Sr2Mg2HfScAu4 (C222)

This crystal was derived from SrMgTiPt2 (I-4m2) by replacing Ti by Sc, then replacing 50% of the Sc by Hf in an ordered pattern, then replacing Pt by Au.

Method
Our DFT code relaxed the cell in r2SCAN, with our DFT code's soft PAW datasets, plane waves to 500 eV, Gaussian smearing of 0.1 eV. A copy was also relaxed with the hybrid HSE06 (our DFT code), PBEsol (our DFT code) and the hybrid HISS+SOC (our DFT code).

Computing times, on virtual CPUs of a shared AMD EPYC server
Method | k-points | One run
r2SCAN (our DFT code) | 5×6×6 | 2.7 min on 1 CPU
PBEsol (our DFT code) | 5×6×6 | 80 s on 1 CPU
r2SCAN+rVV10 (VASP) | 5×6×6 | not given
HSE06 (our DFT code) | 5×6×6 | 1.9 min on 8 CPUs
HISS+SOC (our DFT code) | 5×6×6 | 8.1 min on 16 CPUs
One run is the wall time to compute the 10-atom cell from scratch, at fixed geometry with those k-points, plus any analysis of its bands, orbitals and charges, which differs between methods.

HSE06 tends to make a metal's bands too wide and its moments too large, so a GGA is often nearer to measurement. HISS+SOC tends to make a metal's bands too wide and its moments too large, so a GGA is often nearer to measurement. HISS is a doubly range-separated hybrid on PBE, with exact exchange only at middle range. The density of states is a broadened average over interpolated bands, and can be 20% or more from the value at the Fermi level itself.

Structure
data_Sr2Mg2HfScAu4
_symmetry_space_group_name_H-M 'C222'
_symmetry_Int_Tables_number 21
_cell_length_a 6.267
_cell_length_b 12.377
_cell_length_c 6.263
_cell_angle_alpha 90
_cell_angle_beta 90
_cell_angle_gamma 90
loop_
_atom_site_label
_atom_site_fract_x
_atom_site_fract_y
_atom_site_fract_z
Mg1 0 0.5 0.5
Mg2 0 0 0
Hf1 0 0 0.5
Sc1 0 0.5 0
Sr1 0.25 0.75 0.2496
Au1 0.2446 0.1358 0.2534

Properties
Property | r2SCAN | HSE06 | PBEsol | HISS+SOC
Formation energy (eV/atom) | −0.573 | −0.494 | −0.520 | n/a
Volume per atom (Å³) | 24.29 | 24.63 | 23.69 | 24.37
Bulk modulus (GPa) | n/a | 60 | 67 | n/a
Density of states at E_F (states/eV per atom) | 0.87 | 0.73 | 0.94 | 0.68
Shear modulus (GPa) | n/a | 18 | n/a | n/a
Debye temperature from elasticity (K) | n/a | 168 | n/a | n/a
Highest phonon at Γ (cm⁻¹) | 277 | 273 | 278 | n/a

It has no band gap in r2SCAN. It has none in HSE06 or HISS+SOC either.

Stability
At 0 K, r2SCAN finds no imaginary vibration at the zone centre.